Relaxed structures: Bi2O2Se

One point defect at a time was put into Bi2O2Se: Bi vacancy; Se-on-Bi antisite; Cu interstitial. The perfect cell has 25 atoms. Its lattice was held, and the atoms relaxed.

A neutral Bi vacancy in Bi2O2Se (I4/mmm), 25-atom cell, spin-polarized, relaxed in PBE (GPAW):
{"group": "I4", "cell": {"a": 8.769, "c": 12.39}, "sites": [["Bi", "2a", 0, 0, 0.2473], ["Bi", "8c", 0.0964, 0.2942, 0.7538], ["Bi", "8c", 0.1102, 0.3017, 0.45], ["O", "4b", 0, 0.5, 0.3559], ["O", "8c", 0.0937, 0.7964, 0.3527], ["O", "8c", 0.1094, 0.786, 0.8417], ["Se", "2a", 0, 0, 0.6087], ["Se", "8c", 0.0921, 0.2869, 0.0966]]}

A neutral Se-on-Bi antisite in Bi2O2Se (I4/mmm), 25-atom cell, spin-polarized, relaxed in PBE (GPAW):
25
Lattice="1.9608 -5.8825 6.1948 -1.9608 5.8825 6.1948 -5.8825 -1.9608 -6.1948" pbc="T T T"
Se -5.771 -1.958 -6.043
O -5.855 -0.022 -3.059
O -3.836 -1.993 -2.92
Se -2.389 -1.596 -1.994
Se -3.943 -0.02 0.032
Se -3.828 -3.963 0.091
Bi -2.208 -5.759 1.639
Bi -1.896 -1.904 1.781
Bi -5.871 1.813 1.785
Bi -5.852 -2.038 1.86
Bi -2.036 2.024 1.86
O -3.946 1.788 2.977
O -1.95 -3.887 3.083
O -3.899 -1.911 3.081
O 0.015 -1.935 3.148
O -5.966 -0.06 3.132
O -1.934 -0.005 3.146
Bi -3.962 -3.891 4.348
Bi -3.957 0.036 4.303
Bi -0.095 -3.801 4.428
Bi -0.131 0.055 4.457
Se -1.852 -2.011 6.195
Se -1.881 1.903 6.248
O 0.13 -1.974 9.242
O -1.972 -0.129 9.483

A neutral Cu interstitial in Bi2O2Se (I4/mmm), 25-atom cell, relaxed in PBE (GPAW):
{"group": "C2/m", "cell": {"a": 12.401, "b": 12.39, "c": 8.769, "beta": 135.0}, "sites": [["Bi", "4g", 0, 0.1439, 0], ["Bi", "8j", 0.0977, 0.3511, 0.4036], ["Bi", "8j", 0.2152, 0.1501, 0.8165], ["Cu", "2c", 0, 0, 0.5], ["O", "4h", 0, 0.2484, 0.5], ["O", "8j", 0.0993, 0.2446, 0.897], ["O", "8j", 0.1989, 0.2511, 0.2992], ["Se", "2b", 0, 0.5, 0], ["Se", "4i", 0.1184, 0, 0.3878], ["Se", "4i", 0.2013, 0.5, 0.8012]]}
